Relaxed structures: Cu2C3S3

In Cu2C3S3, one Cu atom in 8 (site 2 of 3) was replaced by Be or Ca. All runs used one cell of 32 atoms, in which the atoms and the lattice relaxed.

Be substituting for Cu (site 2 of 3) in Cu2C3S3 (P-1), 1 in 8, relaxed in PBEsol:
32
Lattice="7.6368 0.0183 0.1173 -0.778 -8.1786 -0.1567 2.7821 -3.7098 -7.3262" pbc="T T T"
C 4.725 -8.955 -6.655
C 8.56 -8.922 -6.654
C 3.716 -6.725 -6.65
C 7.552 -6.69 -6.647
C 4.154 -7.872 -5.978
C 7.995 -7.835 -5.975
S 5.247 -10.35 -5.758
S 9.08 -10.341 -5.783
S 2.913 -5.418 -5.813
S 6.765 -5.395 -5.786
S 4.026 -7.972 -4.241
S 7.877 -7.885 -4.23
Cu 3.788 -4.957 -3.791
Cu 2.056 -6.792 -3.666
Cu 7.585 -5.078 -3.7
Cu 1.391 -1.855 -3.663
Cu 5.853 -6.913 -3.575
Be 5.209 -1.846 -3.604
S 1.764 -3.985 -3.136
S 5.615 -3.898 -3.124
S 2.876 -6.475 -1.579
S 6.728 -6.452 -1.553
S 0.561 -1.529 -1.583
S 4.394 -1.521 -1.607
C 1.646 -4.035 -1.39
C 5.487 -3.999 -1.387
C 2.088 -5.18 -0.719
C 5.925 -5.145 -0.716
C 1.081 -2.948 -0.712
C 4.916 -2.915 -0.711
Cu 0 0 0
Cu 3.818 0.009 0.059

Be substituting for Cu (site 2 of 3) in Cu2C3S3 (P-1), 1 in 8, relaxed in r2SCAN:
32
Lattice="7.8149 -0.0203 0.0913 -0.7547 -8.1642 -0.1302 2.8914 -3.697 -7.3751" pbc="T T T"
C 4.901 -8.935 -6.687
C 8.804 -8.928 -6.714
C 3.882 -6.717 -6.689
C 7.794 -6.704 -6.712
C 4.325 -7.857 -6.012
C 8.239 -7.844 -6.036
S 3.031 -5.421 -5.867
S 7.013 -5.396 -5.86
S 9.314 -10.355 -5.837
S 5.415 -10.335 -5.787
S 4.182 -7.969 -4.269
S 8.154 -7.886 -4.281
Cu 3.86 -4.756 -3.896
Cu 2.2 -6.752 -3.684
Cu 7.752 -5.13 -3.73
Cu 1.446 -1.848 -3.688
Be 5.353 -1.859 -3.642
Cu 6.092 -7.125 -3.518
S 1.798 -3.995 -3.133
S 5.77 -3.913 -3.145
S 2.939 -6.485 -1.554
S 0.637 -1.527 -1.577
S 4.537 -1.546 -1.627
S 6.92 -6.461 -1.547
C 1.713 -4.038 -1.378
C 5.627 -4.025 -1.402
C 2.158 -5.178 -0.702
C 6.07 -5.164 -0.725
C 1.147 -2.953 -0.7
C 5.051 -2.947 -0.727
Cu 0 0 0
Cu 3.907 -0.01 0.046

Be substituting for Cu (site 2 of 3) in Cu2C3S3 (P-1), 1 in 8, relaxed in HSE06:
32
Lattice="8.113 0.0358 0.1632 -0.8461 -8.1507 -0.1684 2.9036 -3.6953 -7.3623" pbc="T T T"
C 4.965 -8.903 -6.684
C 9.022 -8.853 -6.667
C 3.927 -6.706 -6.677
C 7.987 -6.655 -6.659
C 4.398 -7.831 -6.002
C 8.461 -7.777 -5.986
S 3.078 -5.416 -5.855
S 5.505 -10.292 -5.789
S 9.565 -10.261 -5.787
S 7.173 -5.374 -5.802
S 4.291 -7.94 -4.259
S 8.378 -7.817 -4.234
Cu 3.936 -4.75 -3.859
Cu 2.181 -6.835 -3.662
Cu 7.989 -4.975 -3.706
Cu 1.452 -1.848 -3.681
Be 5.508 -1.83 -3.6
Cu 6.235 -7.06 -3.509
S 1.793 -3.993 -3.134
S 5.879 -3.871 -3.108
S 2.997 -6.437 -1.566
S 0.606 -1.549 -1.58
S 4.665 -1.518 -1.579
S 7.093 -6.394 -1.513
C 1.71 -4.033 -1.382
C 5.772 -3.979 -1.366
C 2.183 -5.155 -0.709
C 6.243 -5.105 -0.691
C 1.149 -2.957 -0.701
C 5.206 -2.908 -0.683
Cu 0 0 0
Cu 4.057 0.018 0.082

Ca substituting for Cu (site 2 of 3) in Cu2C3S3 (P-1), 1 in 8, relaxed in PBEsol:
32
Lattice="7.2188 1.7415 -1.1866 -2.5114 -9.1967 0.6101 3.0382 -2.9019 -7.7513" pbc="T T T"
C 6.534 -5.052 -7.74
C 7.402 -7.325 -7.53
C 3.076 -5.922 -7.176
S 5.809 -3.62 -7.046
C 4.018 -8.165 -6.949
C 6.886 -6.158 -6.944
S 2.218 -4.548 -6.525
C 3.42 -7.029 -6.38
S 4.447 -9.558 -5.96
S 0.431 -10.535 -5.399
S 6.88 -6.113 -5.184
Cu 6.332 -3.796 -4.906
S 3.287 -6.978 -4.621
Ca 5.129 -0.58 -4.469
Cu 2.718 -4.615 -4.38
Cu 5.028 -5.742 -3.948
Cu 1.519 -1.451 -3.876
S 4.459 -3.379 -3.706
Cu 1.414 -6.561 -3.422
S 0.866 -4.245 -3.144
S 7.314 0.178 -2.929
S 3.298 -0.799 -2.368
C 4.326 -3.328 -1.948
S 5.528 -5.809 -1.803
C 0.859 -4.199 -1.384
C 3.728 -2.192 -1.379
S 1.937 -6.737 -1.281
C 4.669 -4.435 -1.152
C 0.343 -3.032 -0.797
C 1.212 -5.305 -0.588
Cu 3.609 0.871 -0.593
Cu 0 0 0
